Relaxed structures: Zr3Ge3N8

In Zr3Ge3N8, every Ge atom was replaced by Si or Sn. Each began in the structure of Zr3Ge3N8, and the atoms and the lattice relaxed within its symmetry.

Zr3Si3N8 (R-3m), relaxed in PBEsol (VASP):
{"group": "R-3m", "cell": {"a": 5.879, "c": 15.205}, "sites": [["N", "6c", 0, 0, 0.2319], ["N", "18h", 0.0269, 0.5134, 0.7643], ["Si", "9d", 0, 0.5, 0.5], ["Zr", "3a", 0, 0, 0], ["Zr", "6c", 0, 0, 0.3758]]}

Zr3Sn3N8 (R-3m), relaxed in PBEsol (VASP):
{"group": "R-3m", "cell": {"a": 6.405, "c": 15.825}, "sites": [["N", "6c", 0, 0, 0.2392], ["N", "18h", 0.0174, 0.5087, 0.7518], ["Sn", "9d", 0, 0.5, 0.5], ["Zr", "3a", 0, 0, 0], ["Zr", "6c", 0, 0, 0.3747]]}

Zr3Si3N8 (R-3m), held on the lattice of Zr3Ge3N8, relaxed in PBEsol (VASP):
{"group": "R-3m", "cell": {"a": 6.084, "c": 15.476}, "sites": [["N", "6c", 0, 0, 0.2323], ["N", "18h", 0.028, 0.514, 0.7636], ["Si", "9d", 0, 0.5, 0.5], ["Zr", "3a", 0, 0, 0], ["Zr", "6c", 0, 0, 0.3786]]}
